Cubic RuZnCuAl from first principles

RuZnCuAl was built from RuAgCuAl (F-43m; itself made from Cu3Al by substitution) by replacing Ag by Zn.

VASP relaxed the cell in PBEsol, with PBE PAW potentials (Al, Cu, Zn, Ru_pv), a 500 eV cutoff, Gaussian smearing of 0.1 eV. A copy was also relaxed with the machine-learned potential PET-OMAD-S and LDA (GPAW).

Computing times, on virtual CPUs of a shared Intel Xeon server
Method | k-points | One run
PBEsol (VASP) | 11×11×11 | not given
LDA (GPAW) | 11×11×11 | 36 s on 2 CPUs
r2SCAN (VASP) | 11×11×11 | not given
PET-OMAD-S | n/a | under 1 s on 1 CPU
One run is the wall time to compute the 4-atom cell from scratch, at fixed geometry with those k-points, plus any analysis of its bands, orbitals and charges, which differs between methods.

A machine-learned potential finds that this structure, once disturbed, distorts and gains at least 69 meV per atom. The Fermi velocity is from interpolated bands, which at times puts it 10 to 20% too low. The density of states is a broadened average over interpolated bands, and can be 20% or more from the value at the Fermi level itself.

data_RuZnCuAl
_symmetry_space_group_name_H-M 'F-43m'
_symmetry_Int_Tables_number 216
_cell_length_a 5.927
_cell_length_b 5.927
_cell_length_c 5.927
_cell_angle_alpha 90
_cell_angle_beta 90
_cell_angle_gamma 90
loop_
_atom_site_label
_atom_site_fract_x
_atom_site_fract_y
_atom_site_fract_z
Al1 0 0 0
Cu1 0 0 0.5
Ru1 0.25 0.25 0.75
Zn1 0.25 0.25 0.25

At 0 K, PBEsol finds almost no stiffness against one strain.

Property | Method and value
Formation energy (eV/atom) | PBEsol gives −0.111, PET-OMAD-S gives −0.122, LDA gives −0.111
Volume per atom (Å³) | PBEsol gives 13.01, PET-OMAD-S gives 12.95, LDA gives 12.63
Density of states at E_F (states/eV per atom) | PBEsol gives 0.41, LDA gives 0.40
Highest phonon at Γ (cm⁻¹) | PBEsol gives 314, PET-OMAD-S gives 311, LDA gives 320
Mean Fermi velocity (10⁵ m/s) | PBEsol gives 5.8, LDA gives 5.9

It has no band gap in PBEsol.